Relaxed structures: Hg3Zn5S7Se

One point defect at a time was put into Hg3Zn5S7Se: Zn vacancy (site 5 of 5); Hg vacancy (site 3 of 3). The perfect cell has 48 atoms. Its lattice was held, and the atoms relaxed.

Hg3Zn5S7Se (P3m1), relaxed in r2SCAN:
{"group": "P3m1", "cell": {"a": 3.95, "c": 26.322}, "sites": [["Hg", "1a", 0, 0, 0.5031], ["Hg", "1a", 0, 0, 0.9972], ["Hg", "1b", "1/3", "2/3", 0.3658], ["S", "1a", 0, 0, 0.1544], ["S", "1a", 0, 0, 0.4079], ["S", "1a", 0, 0, 0.6601], ["S", "1a", 0, 0, 0.9014], ["S", "1b", "1/3", "2/3", 0.2699], ["S", "1c", "2/3", "1/3", 0.0389], ["S", "1c", "2/3", "1/3", 0.5447], ["Se", "1b", "1/3", "2/3", 0.7813], ["Zn", "1a", 0, 0, 0.2428], ["Zn", "1a", 0, 0, 0.7482], ["Zn", "1b", "1/3", "2/3", 0.8744], ["Zn", "1c", "2/3", "1/3", 0.1271], ["Zn", "1c", "2/3", "1/3", 0.6328]]}

A neutral Zn vacancy (site 5 of 5) in Hg3Zn5S7Se (P3m1), 48-atom cell, spin-polarized, relaxed in r2SCAN:
{"group": "P31m", "cell": {"a": 6.842, "c": 26.322}, "sites": [["Hg", "1a", 0, 0, 0.5003], ["Hg", "1a", 0, 0, 0.9987], ["Hg", "2b", "1/3", "2/3", 0.5016], ["Hg", "2b", "1/3", "2/3", 0.9989], ["Hg", "3c", 0, 0.6654, 0.3604], ["S", "1a", 0, 0, 0.1557], ["S", "1a", 0, 0, 0.4064], ["S", "1a", 0, 0, 0.6603], ["S", "1a", 0, 0, 0.902], ["S", "2b", "1/3", "2/3", 0.1542], ["S", "2b", "1/3", "2/3", 0.4077], ["S", "2b", "1/3", "2/3", 0.6601], ["S", "2b", "1/3", "2/3", 0.9022], ["S", "3c", 0, 0.3322, 0.5444], ["S", "3c", 0, 0.3331, 0.0398], ["S", "3c", 0, 0.6561, 0.2687], ["Se", "3c", 0, 0.6665, 0.7817], ["Zn", "1a", 0, 0, 0.7488], ["Zn", "2b", "1/3", "2/3", 0.2439], ["Zn", "2b", "1/3", "2/3", 0.7486], ["Zn", "3c", 0, 0.3252, 0.1306], ["Zn", "3c", 0, 0.333, 0.6328], ["Zn", "3c", 0, 0.6666, 0.8752]]}

A neutral Zn vacancy (site 5 of 5) in Hg3Zn5S7Se (P3m1), 48-atom cell, spin-polarized, relaxed in PBEsol:
{"group": "P31m", "cell": {"a": 6.8, "c": 26.091}, "sites": [["Hg", "1a", 0, 0, 0.4997], ["Hg", "1a", 0, 0, 0.9989], ["Hg", "2b", "1/3", "2/3", 0.5013], ["Hg", "2b", "1/3", "2/3", 0.9997], ["Hg", "3c", 0, 0.6646, 0.3606], ["S", "1a", 0, 0, 0.1575], ["S", "1a", 0, 0, 0.4056], ["S", "1a", 0, 0, 0.6598], ["S", "1a", 0, 0, 0.9023], ["S", "2b", "1/3", "2/3", 0.1542], ["S", "2b", "1/3", "2/3", 0.4071], ["S", "2b", "1/3", "2/3", 0.6595], ["S", "2b", "1/3", "2/3", 0.9028], ["S", "3c", 0, 0.3319, 0.5434], ["S", "3c", 0, 0.3324, 0.04], ["S", "3c", 0, 0.6594, 0.2683], ["Se", "3c", 0, 0.6664, 0.7818], ["Zn", "1a", 0, 0, 0.7486], ["Zn", "2b", "1/3", "2/3", 0.2445], ["Zn", "2b", "1/3", "2/3", 0.7483], ["Zn", "3c", 0, 0.3241, 0.1311], ["Zn", "3c", 0, 0.3329, 0.6323], ["Zn", "3c", 0, 0.6662, 0.8758]]}

A neutral Hg vacancy (site 3 of 3) in Hg3Zn5S7Se (P3m1), 48-atom cell, spin-polarized, relaxed in r2SCAN:
{"group": "P31m", "cell": {"a": 6.842, "c": 26.322}, "sites": [["Hg", "1a", 0, 0, 0.9963], ["Hg", "2b", "1/3", "2/3", 0.514], ["Hg", "2b", "1/3", "2/3", 0.9969], ["Hg", "3c", 0, 0.6797, 0.3706], ["S", "1a", 0, 0, 0.1556], ["S", "1a", 0, 0, 0.4154], ["S", "1a", 0, 0, 0.6586], ["S", "1a", 0, 0, 0.9001], ["S", "2b", "1/3", "2/3", 0.1558], ["S", "2b", "1/3", "2/3", 0.4102], ["S", "2b", "1/3", "2/3", 0.6556], ["S", "2b", "1/3", "2/3", 0.9006], ["S", "3c", 0, 0.2944, 0.539], ["S", "3c", 0, 0.3329, 0.0392], ["S", "3c", 0, 0.6667, 0.2726], ["Se", "3c", 0, 0.6651, 0.779], ["Zn", "1a", 0, 0, 0.2452], ["Zn", "1a", 0, 0, 0.7462], ["Zn", "2b", "1/3", "2/3", 0.2456], ["Zn", "2b", "1/3", "2/3", 0.744], ["Zn", "3c", 0, 0.329, 0.6268], ["Zn", "3c", 0, 0.3334, 0.1285], ["Zn", "3c", 0, 0.6658, 0.8723]]}

A neutral Hg vacancy (site 3 of 3) in Hg3Zn5S7Se (P3m1), 48-atom cell, spin-polarized, relaxed in PBEsol:
{"group": "P31m", "cell": {"a": 6.8, "c": 26.091}, "sites": [["Hg", "1a", 0, 0, 0.9967], ["Hg", "2b", "1/3", "2/3", 0.5137], ["Hg", "2b", "1/3", "2/3", 0.9972], ["Hg", "3c", 0, 0.6798, 0.3713], ["S", "1a", 0, 0, 0.1558], ["S", "1a", 0, 0, 0.4162], ["S", "1a", 0, 0, 0.6579], ["S", "1a", 0, 0, 0.9004], ["S", "2b", "1/3", "2/3", 0.1561], ["S", "2b", "1/3", "2/3", 0.4103], ["S", "2b", "1/3", "2/3", 0.6548], ["S", "2b", "1/3", "2/3", 0.9009], ["S", "3c", 0, 0.2912, 0.5379], ["S", "3c", 0, 0.3329, 0.0391], ["S", "3c", 0, 0.6669, 0.2732], ["Se", "3c", 0, 0.6649, 0.7789], ["Zn", "1a", 0, 0, 0.2458], ["Zn", "1a", 0, 0, 0.7458], ["Zn", "2b", "1/3", "2/3", 0.2462], ["Zn", "2b", "1/3", "2/3", 0.7434], ["Zn", "3c", 0, 0.3289, 0.626], ["Zn", "3c", 0, 0.3335, 0.1288], ["Zn", "3c", 0, 0.6658, 0.8727]]}
